Relaxed structures: YScAl2N4

One point defect at a time was put into YScAl2N4: N vacancy (next to 3 Al, 2 Sc and 1 Y); Y-on-Sc antisite. The perfect cell has 32 atoms. Its lattice was held, and the atoms relaxed.

YScAl2N4 (C2/m), relaxed in r2SCAN:
{"group": "C2/m", "cell": {"a": 10.176, "b": 3.084, "c": 5.532, "beta": 98.82}, "sites": [["Al", "4i", 0.243, 0, 0.2307], ["N", "4i", 0.1362, 0, 0.8841], ["N", "4i", 0.1389, 0.5, 0.3541], ["Sc", "2b", 0, 0.5, 0], ["Y", "2c", 0, 0, 0.5]]}

A neutral N vacancy (next to 3 Al, 2 Sc and 1 Y) in YScAl2N4 (C2/m), 32-atom cell, relaxed in r2SCAN:
31
Lattice="5.0878 -4.6266 0.0365 4.2003 1.5422 5.4971 -5.9753 -1.5422 5.424" pbc="T T T"
Al 2.255 -3.076 1.27
N 1.134 -1.545 2.02
Y 4.609 -4.63 2.751
N -2.008 -1.539 3.523
N 3.105 -3.076 3.572
N 3.106 -0.002 3.57
Al 1.867 -1.542 3.991
Al 1.928 -4.616 4.234
Al 7.021 -3.101 4.256
N 0.629 -3.077 4.834
N -4.487 -1.546 4.82
N 0.632 -0.01 4.841
N 5.68 -1.532 4.9
Sc -0.9 -4.625 5.466
Sc 4.225 -3.122 5.471
Sc -0.862 -1.551 5.464
Sc 4.227 0.041 5.48
N 2.71 -4.624 6.114
N -2.381 -3.079 6.093
N 7.792 -3.087 6.145
Al -3.693 -1.542 6.703
Al 1.347 -3.16 6.769
Al 1.348 0.067 6.773
N 0.22 -4.642 7.419
N 0.281 -1.542 7.398
N 5.302 -3.069 7.451
Y 3.76 -4.62 8.222
Y -1.314 -3.079 8.206
Y 3.715 -1.555 8.248
N 2.195 -3.094 9.02
Al 1.042 -1.536 9.692

A neutral N vacancy (next to 3 Al, 2 Sc and 1 Y) in YScAl2N4 (C2/m), 32-atom cell, relaxed in PBEsol:
31
Lattice="5.0718 -4.6456 0.0046 4.1534 1.5485 5.3819 -5.9901 -1.5485 5.3727" pbc="T T T"
Al 2.261 -3.086 1.271
N 1.102 -1.552 1.983
Y 4.591 -4.649 2.679
Y 4.615 -1.545 2.707
N -2.021 -1.548 3.425
N 3.07 -3.092 3.459
N 3.068 -0.001 3.453
Al 1.836 -1.548 3.961
Al 1.879 -4.636 4.108
Al 6.956 -3.109 4.103
N 0.586 -3.083 4.764
N -4.513 -1.547 4.773
N 5.621 -1.545 4.792
N 0.591 -0.017 4.779
Sc -0.932 -4.641 5.381
Sc 4.191 -3.147 5.356
Sc -0.908 -1.56 5.383
Sc 4.195 0.051 5.364
N 2.674 -4.645 5.981
N -2.404 -3.093 5.988
N 7.745 -3.097 5.984
Al 1.315 -3.168 6.692
Al -3.708 -1.55 6.652
Al 1.321 0.062 6.699
N 0.175 -4.658 7.337
N 5.242 -3.082 7.339
N 0.221 -1.55 7.321
Y 3.694 -4.64 8.063
Y 3.67 -1.556 8.089
N 2.136 -3.1 8.81
Al 0.962 -1.545 9.472

A neutral Y-on-Sc antisite in YScAl2N4 (C2/m), 32-atom cell, relaxed in r2SCAN:
{"group": "P-1", "cell": {"a": 6.877, "b": 7.088, "c": 8.216, "alpha": 92.3, "beta": 114.1, "gamma": 107.23}, "sites": [["Al", "2i", 0.121, 0.1742, 0.938], ["Al", "2i", 0.1314, 0.6716, 0.4455], ["Al", "2i", 0.3701, 0.5616, 0.8105], ["Al", "2i", 0.3712, 0.0814, 0.3092], ["N", "2i", 0.0676, 0.4667, 0.8226], ["N", "2i", 0.0693, 0.9714, 0.323], ["N", "2i", 0.1732, 0.9155, 0.0362], ["N", "2i", 0.1816, 0.4172, 0.5344], ["N", "2i", 0.312, 0.8239, 0.7064], ["N", "2i", 0.3184, 0.3318, 0.2153], ["N", "2i", 0.4254, 0.2942, 0.9198], ["N", "2i", 0.4319, 0.78, 0.4271], ["Sc", "1h", 0.5, 0.5, 0.5], ["Sc", "2i", 0.0027, 0.2532, 0.2521], ["Y", "1d", 0.5, 0, 0], ["Y", "2i", 0.2481, 0.1233, 0.6212], ["Y", "2i", 0.2489, 0.6231, 0.1272]]}

A neutral Y-on-Sc antisite in YScAl2N4 (C2/m), 32-atom cell, relaxed in PBEsol:
{"group": "P-1", "cell": {"a": 6.878, "b": 6.972, "c": 8.194, "alpha": 91.64, "beta": 114.27, "gamma": 106.84}, "sites": [["Al", "2i", 0.1206, 0.1781, 0.9375], ["Al", "2i", 0.1294, 0.6783, 0.4418], ["Al", "2i", 0.3701, 0.5629, 0.8088], ["Al", "2i", 0.3726, 0.0719, 0.3129], ["N", "2i", 0.0675, 0.4638, 0.8253], ["N", "2i", 0.0702, 0.9648, 0.3268], ["N", "2i", 0.1725, 0.9149, 0.0335], ["N", "2i", 0.183, 0.4188, 0.5325], ["N", "2i", 0.3105, 0.8235, 0.7074], ["N", "2i", 0.3188, 0.3298, 0.2183], ["N", "2i", 0.4256, 0.2959, 0.9182], ["N", "2i", 0.431, 0.7863, 0.4223], ["Sc", "1h", 0.5, 0.5, 0.5], ["Sc", "2i", 0.0041, 0.2531, 0.2524], ["Y", "1d", 0.5, 0, 0], ["Y", "2i", 0.2478, 0.1246, 0.6226], ["Y", "2i", 0.2496, 0.6216, 0.1257]]}
